Relaxed structures: InSe

In InSe, one In atom in 14 (site 2 of 2) was replaced by Ga, Sn or Hg. All runs used one cell of 28 atoms, in which the atoms and the lattice relaxed.

Ga substituting for In (site 2 of 2) in InSe (R3m), 1 in 14, relaxed in PBE+D3(BJ) (GPAW):
{"group": "R3", "cell": {"a": 10.589, "c": 24.918}, "sites": [["Ga", "3a", 0, 0, 0], ["In", "3a", 0, 0, 0.106], ["In", "9b", 0.0467, 0.8097, 0.7785], ["In", "9b", 0.0478, 0.8089, 0.667], ["In", "9b", 0.1447, 0.4294, 0.1121], ["In", "9b", 0.1459, 0.4279, 0.0006], ["Se", "3a", 0, 0, 0.6148], ["Se", "3a", 0, 0, 0.8308], ["Se", "9b", 0.0493, 0.8101, 0.4978], ["Se", "9b", 0.0514, 0.812, 0.2812], ["Se", "9b", 0.146, 0.4324, 0.8282], ["Se", "9b", 0.1523, 0.4415, 0.6186]]}

Sn substituting for In (site 2 of 2) in InSe (R3m), 1 in 14, relaxed in PBE+D3(BJ) (GPAW):
{"group": "R3", "cell": {"a": 10.677, "c": 24.799}, "sites": [["In", "3a", 0, 0, 0.1184], ["In", "9b", 0.0467, 0.809, 0.666], ["In", "9b", 0.0477, 0.8088, 0.7785], ["In", "9b", 0.1423, 0.4283, 0.1125], ["In", "9b", 0.1441, 0.4296, 0.9999], ["Se", "3a", 0, 0, 0.6143], ["Se", "3a", 0, 0, 0.8294], ["Se", "9b", 0.0471, 0.8092, 0.4972], ["Se", "9b", 0.048, 0.8103, 0.281], ["Se", "9b", 0.1382, 0.4222, 0.8328], ["Se", "9b", 0.1408, 0.4271, 0.613], ["Sn", "3a", 0, 0, 0.9987]]}

Hg substituting for In (site 2 of 2) in InSe (R3m), 1 in 14, relaxed in PBE+D3(BJ) (GPAW):
{"group": "R3", "cell": {"a": 10.705, "c": 24.494}, "sites": [["Hg", "3a", 0, 0, 0.0041], ["In", "3a", 0, 0, 0.1146], ["In", "9b", 0.0468, 0.8103, 0.7785], ["In", "9b", 0.0505, 0.8113, 0.6648], ["In", "9b", 0.1393, 0.427, 0.9991], ["In", "9b", 0.1427, 0.4292, 0.1127], ["Se", "3a", 0, 0, 0.6137], ["Se", "3a", 0, 0, 0.8314], ["Se", "9b", 0.0447, 0.8081, 0.2818], ["Se", "9b", 0.0471, 0.8083, 0.4975], ["Se", "9b", 0.1403, 0.4267, 0.6144], ["Se", "9b", 0.1415, 0.426, 0.8312]]}
